Computed properties of LaMoGe3 (P63/mmc)

This crystal was derived from LaCrGe3 (P63/mmc) by replacing Cr by Mo.

PBE: plane-wave DFT (VASP), gave the structure
MACE-MPA-0: machine-learned potential, relaxed for itself
SCAN: meta-GGA DFT (VASP), relaxed for itself

Computing times, on virtual CPUs of a shared server
Method | k-points | One run
PBE (VASP) | 6×6×6 | 2.5 min on 4 CPUs
SCAN (VASP) | 6×6×6 | 1.7 min on 16 CPUs
MACE-MPA-0 | n/a | under 1 s on 1 CPU
One run is the wall time to compute the 10-atom cell from scratch, at fixed geometry with those k-points, plus any analysis of its bands, orbitals and charges, which differs between methods.

The density of states is a broadened average over interpolated bands, and can be 20% or more from the value at the Fermi level itself.

The crystal is hexagonal (P63/mmc). Its primitive cell in extended XYZ format, in Å:
10
Lattice="0 -5.4891 3.1691 0 5.4891 3.1691 -5.7826 0 0" pbc="T T T"
Mo 0 0 0
Mo -2.891 0 0
Ge -4.337 -1.085 4.458
Ge -4.337 -1.085 1.88
Ge -4.337 -3.318 3.169
Ge -1.446 1.085 1.88
Ge -1.446 1.085 4.458
Ge -1.446 3.318 3.169
La -1.446 -1.83 3.169
La -4.337 1.83 3.169

Property | Method and value
Formation energy (eV/atom) | PBE gives −0.482, MACE-MPA-0 gives −0.474
Volume per atom (Å³) | PBE gives 20.12, MACE-MPA-0 gives 20.06, SCAN gives 19.54
Bulk modulus (GPa) | MACE-MPA-0 gives 113
Density of states at E_F (states/eV per atom) | PBE gives 0.38, SCAN gives 0.33
Shear modulus (GPa) | MACE-MPA-0 gives 51
Debye temperature from elasticity (K) | MACE-MPA-0 gives 320
Highest phonon at Γ (cm⁻¹) | MACE-MPA-0 gives 256

It has no band gap in PBE. LDA in the program GPAW has no result, as it didn't converge within the allowed steps.

At 0 K, local-orbital PBE in the program CP2K finds no imaginary vibration at the zone centre.